Relaxed structures: Bi2O3

A uniaxial stress strained Bi2O3 along [110]. Positive strain is tensile. The atoms and the rest of the lattice relaxed, so that the only stress is the imposed one.

Bi2O3 (P-421c), relaxed in HSE06 (VASP):
{"group": "P-42_1c", "cell": {"a": 7.889, "c": 5.666}, "sites": [["Bi", "8e", 0.0304, 0.2606, 0.7505], ["O", "4d", 0, 0.5, 0.0959], ["O", "8e", 0.1761, 0.2121, 0.4461]]}

Bi2O3 (P-421c), -0.5% uniaxial strain along [110], relaxed in HSE06 (VASP):
{"group": "Ccc2", "cell": {"a": 11.103, "b": 11.167, "c": 5.67}, "sites": [["Bi", "8d", 0.1052, 0.3654, 0.2494], ["Bi", "8d", 0.1349, 0.105, 0.7506], ["O", "4a", 0, 0, 0.0957], ["O", "4b", 0, 0.5, 0.4038], ["O", "8d", 0.0563, 0.2675, 0.5527], ["O", "8d", 0.2327, 0.0554, 0.4475]]}

Bi2O3 (P-421c), -0.5% uniaxial strain along [110], relaxed in PBEsol (VASP):
{"group": "Ccc2", "cell": {"a": 10.934, "b": 10.989, "c": 5.552}, "sites": [["Bi", "8d", 0.1116, 0.3681, 0.2307], ["Bi", "8d", 0.1321, 0.1115, 0.7692], ["O", "4a", 0, 0, 0.0957], ["O", "4b", 0, 0.5, 0.4038], ["O", "8d", 0.0509, 0.261, 0.5326], ["O", "8d", 0.2393, 0.0501, 0.4678]]}

Bi2O3 (P-421c), -0.5% uniaxial strain along [110], relaxed in r2SCAN (VASP):
{"group": "Ccc2", "cell": {"a": 11.049, "b": 11.112, "c": 5.631}, "sites": [["Bi", "8d", 0.1082, 0.3662, 0.2402], ["Bi", "8d", 0.1341, 0.1081, 0.7597], ["O", "4a", 0, 0, 0.0984], ["O", "4b", 0, 0.5, 0.4011], ["O", "8d", 0.0544, 0.2651, 0.5439], ["O", "8d", 0.2353, 0.0535, 0.4564]]}

Bi2O3 (P-421c), +0.5% uniaxial strain along [110], relaxed in HSE06 (VASP):
{"group": "Ccc2", "cell": {"a": 11.15, "b": 11.215, "c": 5.663}, "sites": [["Bi", "8d", 0.1042, 0.1347, 0.2505], ["Bi", "8d", 0.135, 0.396, 0.7495], ["O", "4a", 0, 0, 0.4055], ["O", "4b", 0, 0.5, 0.094], ["O", "8d", 0.0568, 0.2314, 0.5557], ["O", "8d", 0.2317, 0.4442, 0.4445]]}

Bi2O3 (P-421c), +0.5% uniaxial strain along [110], relaxed in PBEsol (VASP):
{"group": "Ccc2", "cell": {"a": 10.989, "b": 11.044, "c": 5.545}, "sites": [["Bi", "8d", 0.1101, 0.1323, 0.232], ["Bi", "8d", 0.1325, 0.3901, 0.7679], ["O", "4a", 0, 0, 0.4057], ["O", "4b", 0, 0.5, 0.0939], ["O", "8d", 0.052, 0.2374, 0.5373], ["O", "8d", 0.2377, 0.4488, 0.463]]}

Bi2O3 (P-421c), +0.5% uniaxial strain along [110], relaxed in r2SCAN (VASP):
{"group": "Ccc2", "cell": {"a": 11.095, "b": 11.16, "c": 5.623}, "sites": [["Bi", "8d", 0.1072, 0.1339, 0.2412], ["Bi", "8d", 0.1342, 0.3929, 0.7587], ["O", "4a", 0, 0, 0.4027], ["O", "4b", 0, 0.5, 0.0968], ["O", "8d", 0.0551, 0.2339, 0.5471], ["O", "8d", 0.2342, 0.4459, 0.4532]]}

Bi2O3 (P-421c), +1% uniaxial strain along [110], relaxed in HSE06 (VASP):
{"group": "Ccc2", "cell": {"a": 11.143, "b": 11.27, "c": 5.657}, "sites": [["Bi", "8d", 0.1036, 0.1346, 0.2507], ["Bi", "8d", 0.1352, 0.3967, 0.7494], ["O", "4a", 0, 0, 0.4058], ["O", "4b", 0, 0.5, 0.0933], ["O", "8d", 0.0574, 0.2307, 0.5572], ["O", "8d", 0.2312, 0.4445, 0.4431]]}

Bi2O3 (P-421c), +1% uniaxial strain along [110], relaxed in PBEsol (VASP):
{"group": "Ccc2", "cell": {"a": 10.988, "b": 11.099, "c": 5.543}, "sites": [["Bi", "8d", 0.1094, 0.1324, 0.2327], ["Bi", "8d", 0.1328, 0.3908, 0.767], ["O", "4a", 0, 0, 0.4065], ["O", "4b", 0, 0.5, 0.0926], ["O", "8d", 0.0529, 0.2365, 0.5398], ["O", "8d", 0.2371, 0.4487, 0.4609]]}

Bi2O3 (P-421c), +1% uniaxial strain along [110], relaxed in r2SCAN (VASP):
{"group": "Ccc2", "cell": {"a": 11.086, "b": 11.215, "c": 5.618}, "sites": [["Bi", "8d", 0.1067, 0.1339, 0.2416], ["Bi", "8d", 0.1344, 0.3936, 0.7583], ["O", "4a", 0, 0, 0.4032], ["O", "4b", 0, 0.5, 0.0958], ["O", "8d", 0.0559, 0.2331, 0.549], ["O", "8d", 0.2338, 0.446, 0.4516]]}

Bi2O3 (P-421c), +1% uniaxial strain along [110], other dimensions held, relaxed in HSE06 (VASP):
{"group": "Ccc2", "cell": {"a": 11.159, "b": 11.27, "c": 5.663}, "sites": [["Bi", "8d", 0.1033, 0.1348, 0.251], ["Bi", "8d", 0.1353, 0.3969, 0.7491], ["O", "4a", 0, 0, 0.4057], ["O", "4b", 0, 0.5, 0.0935], ["O", "8d", 0.0572, 0.2305, 0.5575], ["O", "8d", 0.231, 0.4445, 0.4428]]}

Bi2O3 (P-421c), +1% uniaxial strain along [110], other dimensions held, relaxed in PBEsol (VASP):
{"group": "Ccc2", "cell": {"a": 10.989, "b": 11.099, "c": 5.55}, "sites": [["Bi", "8d", 0.1093, 0.1325, 0.2331], ["Bi", "8d", 0.1329, 0.391, 0.7666], ["O", "4a", 0, 0, 0.4067], ["O", "4b", 0, 0.5, 0.0924], ["O", "8d", 0.0531, 0.2362, 0.5406], ["O", "8d", 0.2369, 0.4486, 0.4602]]}

Bi2O3 (P-421c), +1% uniaxial strain along [110], other dimensions held, relaxed in r2SCAN (VASP):
{"group": "Ccc2", "cell": {"a": 11.104, "b": 11.215, "c": 5.626}, "sites": [["Bi", "8d", 0.1064, 0.1341, 0.2425], ["Bi", "8d", 0.1345, 0.3939, 0.7575], ["O", "4a", 0, 0, 0.4037], ["O", "4b", 0, 0.5, 0.0954], ["O", "8d", 0.0562, 0.2328, 0.5503], ["O", "8d", 0.2333, 0.4456, 0.4502]]}
